La2In2GeSi (Imm2)

This crystal was modelled from La2Al2GeSi (Imm2; itself made from LaAlSi by substitution) by replacing Al by In.

Method
Quantum ESPRESSO relaxed the cell in PBEsol, with GBRV 1.5 ultrasoft PBEsol pseudopotentials, cutoffs of 50 Ry for the orbitals and 400 Ry for the density, and Gaussian smearing of 0.1 eV. A copy was also relaxed with the machine-learned potential PET-OMat-S.

Computing times, on virtual CPUs of a shared server
Method | k-points | One run
PBEsol (Quantum ESPRESSO) | 10×10×10 | 3.8 min on 16 CPUs
PET-OMat-S | n/a | under 1 s on 1 CPU
One run is the wall time to compute the 6-atom cell from scratch, at fixed geometry with those k-points, plus any analysis of its bands, orbitals and charges, which differs between methods.

A machine-learned potential finds that this structure, once disturbed, distorts and gains at least 17 meV per atom. The density of states is a broadened average over interpolated bands, and can be 20% or more from the value at the Fermi level itself.

Structure
{"space_group": "Imm2 (No. 44)", "abc_angstrom": [4.394, 4.446, 15.383], "angles": [90, 90, 90], "sites": [["In", "2a", 0, 0, 0.0432], ["In", "2b", 0.5, 0, 0.2905], ["Si", "2a", 0, 0, 0.2077], ["Ge", "2b", 0.5, 0, 0.4576], ["La", "2b", 0, 0.5, 0.3739], ["La", "2a", 0, 0, 0.6269]]}

Stability
At 0 K, PET-OMat-S finds it unstable, with imaginary vibration at the zone centre (down to 57i cm⁻¹).

Properties
Method | Formation energy (eV/atom) | Volume per atom (Å³) | Density of states within 0.4 eV of E_F (states/eV per atom)
PBEsol | −0.572 | 25.04 | 0.38
PET-OMat-S | −0.525 | 26.25 | n/a

It has no band gap in PBEsol.